Crystal record: Sc3HfSn2N2 (P3m1)

Sc3HfSn2N2 was derived from Sc3TiSn2N2 (P3m1) by replacing Ti by Hf.

We optimised the atoms and lattice with plane-wave r2SCAN in our DFT code, keeping the symmetry. For comparison we relaxed it with PBEsol (our DFT code) and the machine-learned potential MACE-MPA-0.

Computing times, on virtual CPUs of a shared AMD EPYC server
Method | k-points | One run
r2SCAN (our DFT code) | 13×13×3 | 94 s on 1 CPU
PBEsol (our DFT code) | 13×13×3 | 46 s on 1 CPU
MS2 (VASP) | 13×13×3 | not given
HSE12 (our DFT code) | 11×11×3 | 82 s on 8 CPUs
HSE06 (our DFT code) | 11×11×3 | 68 s on 8 CPUs
MACE-MPA-0 | n/a | under 1 s on 1 CPU
One run is the wall time to compute the 8-atom cell from scratch, at fixed geometry with those k-points, plus any analysis of its bands, orbitals and charges, which differs between methods.

The resistivity is only the part that phonons cause in a perfect, ordered crystal, by the Boltzmann equation with harmonic phonons and no thermal expansion. In tests, half of 74 compounds measured 1.1 to 2 times r2SCAN's value, or 1.2 to 2.1 times PBEsol's, in part from their defects. A quarter measured more, carbides often several times as much, and a few about a third less than was computed. Spin-orbit coupling is left out, and can matter with Hf: in tests with Ta, W, Re, Ir and Pt, leaving it out put the resistivity 4 to 36% low. The mean over directions is the inverse of the mean conductivity, and is near a polycrystal's value.

The crystal is trigonal (P3m1). Its primitive cell in extended XYZ format, in Å:
8
Lattice="3.2876 0 0 -1.6438 2.8472 0 0 0 14.3838" pbc="T T T"
N 1.644 0.949 6.103
N 1.644 0.949 13.297
Sc 0 0 0.084
Sc 0 0 4.929
Sc 0 1.898 7.294
Hf 0 1.898 12.08
Sn 0 0 9.698
Sn 0 1.898 2.506

Formation energy (eV/atom): r2SCAN gives −1.355, PBEsol gives −1.369, MACE-MPA-0 gives −1.247
Volume per atom (Å³): r2SCAN gives 16.83, PBEsol gives 16.45, MACE-MPA-0 gives 17.08
Resistivity from phonons at 300 K (mean over directions), in μΩ cm: r2SCAN gives 20.3, PBEsol gives 17.1
Bulk modulus (GPa): PBEsol gives 127, MACE-MPA-0 gives 117

It has no band gap in r2SCAN, and the states at the Fermi level are mainly Sc d and Hf d. It has none in HSE12 or HSE06 either.

At 0 K, r2SCAN finds no imaginary vibration in a supercell of 400 atoms.